Computed properties of TeMoO6 (P21/m)

TeMoO6 was built from WMoO6 (P21/m; itself made from MoO3 by substitution) by replacing W by Te.

We optimised the atoms and lattice with plane-wave rVV10 in the DFT code, keeping the symmetry. We then ran r2SCAN on the result.

Computing times, on virtual CPUs of a shared Intel Xeon (Granite Rapids) server
Method | k-points | One run
rVV10 | 9×9×3 | 2.5 min on 1 CPU
r2SCAN | 9×9×3 | 1.8 min on 1 CPU
HSEsol | 5×5×2 | 1.8 min on 6 CPUs
One run is the wall time to compute the 16-atom cell from scratch, at fixed geometry with those k-points, plus any analysis of its bands, orbitals and charges, which differs between methods.

The density of states is a broadened average over interpolated bands, and can be 20% or more from the value at the Fermi level itself. The orbitals' densities at the program's own Fermi level add up to more than the rVV10 density of states. Two such values in three are over 10% too low, and some by half. The geometry comes from the rVV10 functional, which tends to make lattice constants too large, by up to about 3%.

Property | Method and value
Formation energy (eV/atom) | rVV10 gives −1.316
Volume per atom (Å³) | rVV10 gives 12.77
Density of states within 0.4 eV of E_F (states/eV per atom) | rVV10 gives 0.17, r2SCAN gives 0.13

It has no band gap in rVV10, and the states at the Fermi level are mainly O p.

The crystal is monoclinic, P21/m (No. 11), with a = 3.852 Å, b = 3.810 Å, c = 13.932 Å, β = 91.0°. Its sites are O 2e (0.516, 1/4, 0.2732), 2e (0.016, 3/4, 0.2421), 2e (0.505, 1/4, 0.5697), 2e (0.004, 1/4, 0.0594), 2e (0.011, 1/4, 0.4147), 2e (0.505, 3/4, 0.0824); Mo 2e (0.551, 1/4, 0.3941); Te 2e (0.007, 3/4, 0.1128).